Trigonal Ti2Fe4InAs from first principles

The starting structure is that of TiFe2Sn (Fm-3m), with Sn replaced by equal parts of In and As in one ordered arrangement.

PBE: plane-wave DFT (Quantum ESPRESSO), gave the structure
MACE-MPA-0: machine-learned potential, relaxed for itself
SCAN: meta-GGA DFT (VASP), relaxed for itself

Computing times, on virtual CPUs of a shared server
Method | k-points | One run
PBE (Quantum ESPRESSO) | 7×7×7 | 7.1 min on 8 CPUs
SCAN (VASP) | 7×7×7 | not given
MACE-MPA-0 | n/a | under 1 s on 1 CPU
One run is the wall time to compute the 8-atom cell from scratch, at fixed geometry with those k-points, plus any analysis of its bands, orbitals and charges, which differs between methods.

The properties listed below are for a state with no moment on Fe.

Method | Band gap (eV) | Formation energy (eV/atom) | Volume per atom (Å³) | Bulk modulus (GPa)
PBE | 0.00 | −0.229 | 12.94 | n/a
MACE-MPA-0 | n/a | −0.195 | 13.08 | 155
SCAN | 0.41 | n/a | 12.50 | n/a

It has no band gap in PBE.

At 0 K, MACE-MPA-0 finds no imaginary vibration in a supercell of 32 atoms.

Trigonal, R-3m (No. 166, hexagonal axes), with a = 4.185 Å, c = 20.474 Å
Ti 6c (0, 0, 0.2510)
Fe 6c (0, 0, 0.3705), 6c (0, 0, 0.1184)
As 3a (0, 0, 0)
In 3b (0, 0, 1/2)